Relaxed structures: ZrTiN2

In ZrTiN2, every Ti atom was replaced by Nb or Hf. Each began in the structure of ZrTiN2, and the atoms and the lattice relaxed within its symmetry.

ZrTiN2 (Pmmn), relaxed in r2SCAN (VASP):
{"group": "Pmmn", "origin": 2, "cell": {"a": 3.125, "b": 4.448, "c": 6.256}, "sites": [["N", "2b", 0.25, 0.75, 0.1346], ["N", "2b", 0.25, 0.75, 0.6122], ["Ti", "2a", 0.25, 0.25, 0.6182], ["Zr", "2a", 0.25, 0.25, 0.1336]]}

ZrTiN2 (Pmmn), relaxed in LDA (GPAW):
{"group": "Pmmn", "origin": 2, "cell": {"a": 3.075, "b": 4.376, "c": 6.154}, "sites": [["N", "2b", 0.25, 0.75, 0.1348], ["N", "2b", 0.25, 0.75, 0.6123], ["Ti", "2a", 0.25, 0.25, 0.6192], ["Zr", "2a", 0.25, 0.25, 0.1329]]}

ZrNbN2 (Pmmn), unstable to distortion according to a learned potential, relaxed in PBEsol (VASP):
{"group": "Pmmn", "origin": 2, "cell": {"a": 3.151, "b": 4.476, "c": 6.307}, "sites": [["N", "2b", 0.25, 0.75, 0.1281], ["N", "2b", 0.25, 0.75, 0.6205], ["Nb", "2a", 0.25, 0.25, 0.6231], ["Zr", "2a", 0.25, 0.25, 0.1291]]}

ZrNbN2 (Pmmn), unstable to distortion according to a learned potential, relaxed in LDA (GPAW):
{"group": "Pmmn", "origin": 2, "cell": {"a": 3.123, "b": 4.433, "c": 6.251}, "sites": [["N", "2b", 0.25, 0.75, 0.128], ["N", "2b", 0.25, 0.75, 0.6206], ["Nb", "2a", 0.25, 0.25, 0.6233], ["Zr", "2a", 0.25, 0.25, 0.1289]]}

ZrHfN2 (Pmmn), relaxed in r2SCAN (VASP):
{"group": "Pmmn", "origin": 2, "cell": {"a": 3.21, "b": 4.549, "c": 6.456}, "sites": [["Hf", "2a", 0.25, 0.25, 0.6274], ["N", "2b", 0.25, 0.75, 0.135], ["N", "2b", 0.25, 0.75, 0.6162], ["Zr", "2a", 0.25, 0.25, 0.1216]]}

ZrHfN2 (Pmmn), relaxed in PBEsol (VASP):
{"group": "Pmmn", "origin": 2, "cell": {"a": 3.193, "b": 4.524, "c": 6.408}, "sites": [["Hf", "2a", 0.25, 0.25, 0.6266], ["N", "2b", 0.25, 0.75, 0.1327], ["N", "2b", 0.25, 0.75, 0.6181], ["Zr", "2a", 0.25, 0.25, 0.1228]]}

ZrHfN2 (Pmmn), relaxed in LDA (GPAW):
{"group": "Pmmn", "origin": 2, "cell": {"a": 3.172, "b": 4.491, "c": 6.356}, "sites": [["Hf", "2a", 0.25, 0.25, 0.6264], ["N", "2b", 0.25, 0.75, 0.1303], ["N", "2b", 0.25, 0.75, 0.6201], ["Zr", "2a", 0.25, 0.25, 0.1233]]}

ZrHfN2 (Pmmn), held on the lattice of ZrTiN2, relaxed in r2SCAN (VASP):
{"group": "Pmmn", "origin": 2, "cell": {"a": 3.125, "b": 4.448, "c": 6.256}, "sites": [["Hf", "2a", 0.25, 0.25, 0.6266], ["N", "2b", 0.25, 0.75, 0.1331], ["N", "2b", 0.25, 0.75, 0.6179], ["Zr", "2a", 0.25, 0.25, 0.1226]]}

ZrHfN2 (Pmmn), held on the lattice of ZrTiN2, relaxed in PBEsol (VASP):
{"group": "Pmmn", "origin": 2, "cell": {"a": 3.099, "b": 4.415, "c": 6.209}, "sites": [["Hf", "2a", 0.25, 0.25, 0.626], ["N", "2b", 0.25, 0.75, 0.1313], ["N", "2b", 0.25, 0.75, 0.6194], ["Zr", "2a", 0.25, 0.25, 0.1234]]}

ZrHfN2 (Pmmn), held on the lattice of ZrTiN2, relaxed in LDA (GPAW):
{"group": "Pmmn", "origin": 2, "cell": {"a": 3.076, "b": 4.376, "c": 6.154}, "sites": [["Hf", "2a", 0.25, 0.25, 0.6259], ["N", "2b", 0.25, 0.75, 0.129], ["N", "2b", 0.25, 0.75, 0.6214], ["Zr", "2a", 0.25, 0.25, 0.1238]]}
